Relaxed structures: In2Ga3PAs4

Hydrostatic pressure was applied to In2Ga3PAs4. The atoms and the lattice relaxed at each pressure.

In2Ga3PAs4 (R3m), relaxed in PBEsol (VASP):
{"group": "R3m", "cell": {"a": 4.095, "c": 50.243}, "sites": [["As", "3a", 0, 0, 0.1473], ["As", "3a", 0, 0, 0.3482], ["As", "3a", 0, 0, 0.553], ["As", "3a", 0, 0, 0.9504], ["Ga", "3a", 0, 0, 0.6016], ["Ga", "3a", 0, 0, 0.7984], ["Ga", "3a", 0, 0, 0.9993], ["In", "3a", 0, 0, 0.1996], ["In", "3a", 0, 0, 0.4006], ["P", "3a", 0, 0, 0.7516]]}

In2Ga3PAs4 (R3m), relaxed in PBE+D3 (CP2K):
{"group": "R3m", "cell": {"a": 4.138, "c": 50.728}, "sites": [["As", "3a", 0, 0, 0.1474], ["As", "3a", 0, 0, 0.3483], ["As", "3a", 0, 0, 0.5528], ["As", "3a", 0, 0, 0.9503], ["Ga", "3a", 0, 0, 0.6014], ["Ga", "3a", 0, 0, 0.7986], ["Ga", "3a", 0, 0, 0.9993], ["In", "3a", 0, 0, 0.1995], ["In", "3a", 0, 0, 0.4007], ["P", "3a", 0, 0, 0.7517]]}

In2Ga3PAs4 (started in R3m), at 2 GPa, relaxed in PBEsol (VASP):
{"group": "Cm", "cell": {"a": 7.023, "b": 4.055, "c": 16.758, "beta": 98.03}, "sites": [["As", "2a", 0.0531, 0.5, 0.6593], ["As", "2a", 0.1472, 0, 0.4418], ["As", "2a", 0.3481, 0, 0.0444], ["As", "2a", 0.4505, 0.5, 0.8513], ["Ga", "2a", 0.1018, 0.5, 0.8051], ["Ga", "2a", 0.2984, 0.5, 0.3953], ["Ga", "2a", 0.4993, 0.5, 0.9979], ["In", "2a", 0.1995, 0, 0.5985], ["In", "2a", 0.4006, 0, 0.2016], ["P", "2a", 0.2516, 0.5, 0.2547]]}

In2Ga3PAs4 (started in R3m), at 4 GPa, relaxed in PBEsol (VASP):
{"group": "Cm", "cell": {"a": 6.961, "b": 4.019, "c": 16.623, "beta": 98.02}, "sites": [["As", "2a", 0.0532, 0.5, 0.6596], ["As", "2a", 0.1471, 0, 0.4417], ["As", "2a", 0.3481, 0, 0.0443], ["As", "2a", 0.4506, 0.5, 0.8514], ["Ga", "2a", 0.1019, 0.5, 0.8053], ["Ga", "2a", 0.2984, 0.5, 0.3954], ["Ga", "2a", 0.4993, 0.5, 0.998], ["In", "2a", 0.1994, 0, 0.5983], ["In", "2a", 0.4005, 0, 0.2013], ["P", "2a", 0.2516, 0.5, 0.2548]]}

In2Ga3PAs4 (started in R3m), at 6 GPa, relaxed in PBEsol (VASP):
{"group": "Cm", "cell": {"a": 6.907, "b": 3.988, "c": 16.504, "beta": 98.02}, "sites": [["As", "2a", 0.0532, 0.5, 0.6599], ["As", "2a", 0.1471, 0, 0.4416], ["As", "2a", 0.348, 0, 0.0441], ["As", "2a", 0.4506, 0.5, 0.8514], ["Ga", "2a", 0.102, 0.5, 0.8055], ["Ga", "2a", 0.2984, 0.5, 0.3955], ["Ga", "2a", 0.4993, 0.5, 0.998], ["In", "2a", 0.1993, 0, 0.5981], ["In", "2a", 0.4004, 0, 0.2011], ["P", "2a", 0.2516, 0.5, 0.2548]]}
